Relaxed structures: InAlAsSb

Shear strain was applied to InAlAsSb between [0001] and [11-20]. The strain is the decrease of the right angle between them, in hundredths of a radian. Indices refer to the conventional cell of the ordered crystal (R3m). Only the atoms relaxed in the strained cells.

InAlAsSb (R3m), relaxed in PBEsol (VASP):
{"group": "R3m", "cell": {"a": 4.306, "c": 21.331}, "sites": [["Al", "3a", 0, 0, 0.3697], ["As", "3a", 0, 0, 0.0048], ["In", "3a", 0, 0, 0.8812], ["Sb", "3a", 0, 0, 0.4942]]}

InAlAsSb (R3m), +2.25% shear strain between [0001] and [11-20], relaxed in PBEsol (VASP):
4
Lattice="0.0243 2.153 -3.7292 0.0243 2.153 3.7292 7.0861 -2.0731 -1.2431" pbc="T T T"
Sb 3.678 0.03 -2.487
Al 6.335 0.077 -2.486
As 7.031 2.231 -1.242
In 2.533 0.036 -0.001

InAlAsSb (R3m), +4.5% shear strain between [0001] and [11-20], relaxed in PBEsol (VASP):
4
Lattice="0.0485 2.153 -3.7292 0.0485 2.153 3.7292 7.0618 -1.9933 -1.2431" pbc="T T T"
Sb 3.679 0.059 -2.488
Al 6.335 0.154 -2.484
As 7.055 2.309 -1.241
In 2.533 0.07 -0.002

InAlAsSb (R3m), +6.75% shear strain between [0001] and [11-20], relaxed in PBEsol (VASP):
4
Lattice="0.0728 2.153 -3.7292 0.0728 2.153 3.7292 7.0376 -1.9134 -1.2431" pbc="T T T"
Sb 3.68 0.089 -2.491
Al 6.335 0.231 -2.482
As 7.079 2.386 -1.237
In 2.532 0.106 -0.006
